Crystal record: Sc2O2ClBr (Pmm2)

The starting structure is a calculated one from the Open Quantum Materials Database.

VASP relaxed the cell in HSE06+D3, with PBE PAW potentials (O, Cl, Sc_sv, Br), a 520 eV cutoff, Gaussian smearing of 0.02 eV, 25% exact exchange screened at 0.2 1/Å, Pulay mixing, and energies, forces and stresses corrected to twice the k-points along each axis by r2SCAN's change. That geometry also served for G0W0@r2SCAN (VASP). A copy was also relaxed with r2SCAN+D3(BJ) (our DFT code).

Computing times, on virtual CPUs of a shared AMD EPYC server
Method | k-points | One run
HSE06+D3 (VASP) | 4×4×2 | not given
r2SCAN+D3(BJ) (our DFT code) | 7×6×3 | 42 s on 1 CPU
r2SCAN+D3(BJ)-ATM (our DFT code) | 7×6×3 | 17 s on 1 CPU
HISS (our DFT code) | 4×4×2 | 54 s on 1 CPU
G0W0@r2SCAN (VASP) | 6×5×2 | not given
evGW0@r2SCAN (VASP) | 6×5×2 | not given
One run is the wall time to compute the 6-atom cell from scratch, at fixed geometry with those k-points, plus any analysis of its bands, orbitals and charges, which differs between methods. Semilocal runs correct the energies, forces and stresses of HSE06+D3 (VASP) and HISS (our DFT code) for a coarse k-mesh, and a single run's time leaves them out.

The G0W0@r2SCAN gap is rough, as its basis and k-mesh aren't fully converged. The formation energy's elemental references include the Br2 molecule. HSE06+D3 (VASP): In tests on layered crystals, this functional mostly had a layer's own lattice within 1%, but put the layers 2 to 3% too far apart. The HSE06+D3 k-mesh is coarse, which can put its gap about 0.05 eV off.

The crystal is orthorhombic (Pmm2). Its primitive cell in POSCAR format:
Sc2O2ClBr
1.0
3.5038 0 0
0 3.9504 0
0 0 8.6182
O Cl Sc Br
2 1 2 1
Direct
0 0.5 0.0786
0.5 0 0.1465
0.5 0 0.7948
0 0 0.0041
0.5 0.5 0.2207
0 0.5 0.4504

Band gap (eV): HSE06+D3 gives 4.89, G0W0@r2SCAN gives 6.53, r2SCAN+D3(BJ) gives 3.81
Formation energy (eV/atom): r2SCAN+D3(BJ) gives −3.249
Volume per atom (Å³): HSE06+D3 gives 19.88, r2SCAN+D3(BJ) gives 19.29

In HSE06+D3 the gap is indirect; the valence edge is mainly Br p; the conduction edge is mainly Sc d. The self-consistent evGW0@r2SCAN in the program VASP gives a band gap of 7.06 eV.

At 0 K, rVV10 in our DFT code finds no imaginary vibration at the zone centre.